Tetragonal K6O2BrI from first principles

The starting structure is that of K3OI (Pm-3m), with half of the I replaced by Br in one ordered arrangement.

We optimised the atoms and lattice with plane-wave PBE in VASP, keeping the symmetry. We then ran G0W0@PBE (VASP) and r2SCAN (VASP) on the result. For comparison we relaxed it with the machine-learned potential SevenNet-0.

Computing times, on virtual CPUs of a shared server
Method | k-points | One run
PBE (VASP) | 5×5×2 | not given
r2SCAN (VASP) | 5×5×2 | not given
HSE06@PBE (GPAW) | 3×3×1 | 80 s on 4 CPUs
G0W0@PBE (VASP) | 2×2×1 | not given
SevenNet-0 | n/a | under 1 s on 1 CPU
One run is the wall time to compute the 10-atom cell from scratch, at fixed geometry with those k-points, plus any analysis of its bands, orbitals and charges, which differs between methods.

The G0W0@PBE gap is rough, as its k-mesh is coarse. Spin-orbit coupling is left out of the properties listed below, though the crystal holds I. The formation energy's elemental references include the Br2 molecule and the I2 molecule.

Band gap (eV): PBE gives 0.94, G0W0@PBE gives 1.96, r2SCAN gives 1.36
Formation energy (eV/atom): PBE gives −1.328, SevenNet-0 gives −1.359
Volume per atom (Å³): PBE gives 30.30, SevenNet-0 gives 30.20
Bulk modulus (GPa): PBE gives 19, SevenNet-0 gives 20
Harmonic-mean electron mass (m_e): PBE gives 0.331, r2SCAN gives 0.374
Harmonic-mean hole mass (m_e): PBE gives 1.28, r2SCAN gives 1.45
Shear modulus (GPa): PBE gives 13, SevenNet-0 gives 13
Highest TO phonon at Γ (cm⁻¹): PBE gives 297, SevenNet-0 gives 300

In PBE the gap is direct; the valence edge is mainly O p.

At 0 K, PBE finds no imaginary vibration at the zone centre.

Tetragonal, P4/mmm (No. 123), with a = 5.331 Å, c = 10.661 Å
O 2g (0, 0, 0.2478)
K 1a (0, 0, 0), 4i (0, 1/2, 0.2444), 1b (0, 0, 1/2)
Br 1c (1/2, 1/2, 0)
I 1d (1/2, 1/2, 1/2)